Monoclinic MgCu2SiO3Se from first principles

This crystal was modelled from MgCu2SiS3Se (Cm) by replacing S by O.

The geometry is from r2SCAN (our DFT code, 500 eV cutoff) under symmetry constraints. Values from PBEsol (our DFT code) and PBEsol+U (VASP; U = 7 eV on Cu d) follow a separate relaxation.

Computing times, on virtual CPUs of a shared AMD EPYC server
Method | k-points | One run
r2SCAN (our DFT code) | 5×5×5 | 59 s on 1 CPU
PBEsol (our DFT code) | 5×5×5 | 30 s on 1 CPU
PBEsol+U (VASP) | 5×5×5 | not given
One run is the wall time to compute the 8-atom cell from scratch, at fixed geometry with those k-points, plus any analysis of its bands, orbitals and charges, which differs between methods.

The crystal is monoclinic (Cm). Its primitive cell in JSON:
{"lattice_angstrom": [[3.3311, -3.3103, 0.2962], [3.3311, 3.3103, 0.2962], [-2.8913, 0.0, 4.9571]], "species": ["Mg", "Si", "O", "O", "O", "Cu", "Cu", "Se"], "fractional": [[0.5157, 0.5157, 0.4194], [0.9991, 0.9991, 0.4907], [0.8408, 0.8408, 0.6444], [0.1645, 0.7507, 0.3237], [0.7507, 0.1645, 0.3237], [0.7216, 0.0825, 0.9633], [0.0825, 0.7216, 0.9633], [0.3676, 0.3676, 0.7762]]}

At 0 K, r2SCAN finds no imaginary vibration at the zone centre.

Property | Method and value
Band gap (eV) | r2SCAN gives 0.71, PBEsol gives 0.36, PBEsol+U gives 1.05
Formation energy (eV/atom) | r2SCAN gives −1.575, PBEsol gives −1.435
Volume per atom (Å³) | r2SCAN gives 14.37, PBEsol gives 14.02, PBEsol+U gives 13.84
Bulk modulus (GPa) | PBEsol gives 62

In r2SCAN the gap is direct; the valence edge is mainly Cu d. The hybrid HSE06 in our DFT code has no result, as it relaxes the crystal to another structure. The hybrid HISS+SOC in our DFT code has no result, as it relaxes the crystal to another structure.